Crystal record: KNaIn2Br4 (P2/m)

This crystal was derived from KNaIn2I4 (P2/m) by replacing I by Br.

Structure relaxed by HSE06 in our DFT code. Also run on that structure: PBEsol+SOC (VASP). Relaxed separately: r2SCAN (our DFT code) and the machine-learned potential PET-OMAD-S.

Computing times, on virtual CPUs of a shared AMD EPYC server
Method | k-points | One run
HSE06 (our DFT code) | 3×5×3 | 40 s on 2 CPUs
r2SCAN (our DFT code) | 3×5×3 | 37 s on 1 CPU
PBEsol+SOC (VASP) | 3×5×3 | not given
SCAN (GPAW) | 3×5×3 | not given
TASK (VASP) | 3×5×3 | not given
DD-r2SCANH (VASP) | 2×3×2 | not given
PET-OMAD-S | n/a | under 1 s on 1 CPU
One run is the wall time to compute the 8-atom cell from scratch, at fixed geometry with those k-points, plus any analysis of its bands, orbitals and charges, which differs between methods. One run of DD-r2SCANH (VASP) leaves out the run for its permittivity.

The formation energy's elemental references include the Br2 molecule.

The crystal is monoclinic (P2/m). Its primitive cell in extended XYZ format, in Å:
8
Lattice="7.9619 0 -0.0078 0 4.5963 0 -2.6388 0 7.6593" pbc="T T T"
Na 3.981 2.298 -0.004
K 0 0 0
In -1.319 2.298 3.83
In 2.662 0 3.826
Br 0.098 0 5.903
Br 5.225 0 1.749
Br 1.438 2.298 1.796
Br 3.885 2.298 5.855

K has 6 Br at 3.25 Å; Na has 6 Br at 3.12 to 3.15 Å; In has 6 Br at 3.30 to 3.43 Å.

Property | Method and value
Band gap (eV) | HSE06 gives 3.21, r2SCAN gives 2.67, PBEsol+SOC gives 2.30
Formation energy (eV/atom) | HSE06 gives −1.267, r2SCAN gives −1.373, PET-OMAD-S gives −1.191
Volume per atom (Å³) | HSE06 gives 35.02, r2SCAN gives 34.04, PET-OMAD-S gives 32.80
Bulk modulus (GPa) | PET-OMAD-S gives 18
Harmonic-mean electron mass (m_e) | r2SCAN gives 0.663
Harmonic-mean hole mass (m_e) | r2SCAN gives 1.00
Shear modulus (GPa) | PET-OMAD-S gives 8

In HSE06 the gap is direct. PBEsol in our DFT code disagrees on the harmonic-mean electron mass, giving 0.367 m_e. TASK in the program VASP disagrees on the harmonic-mean hole mass, giving 1.35 m_e.

At 0 K, HSE06 finds no imaginary vibration at the zone centre.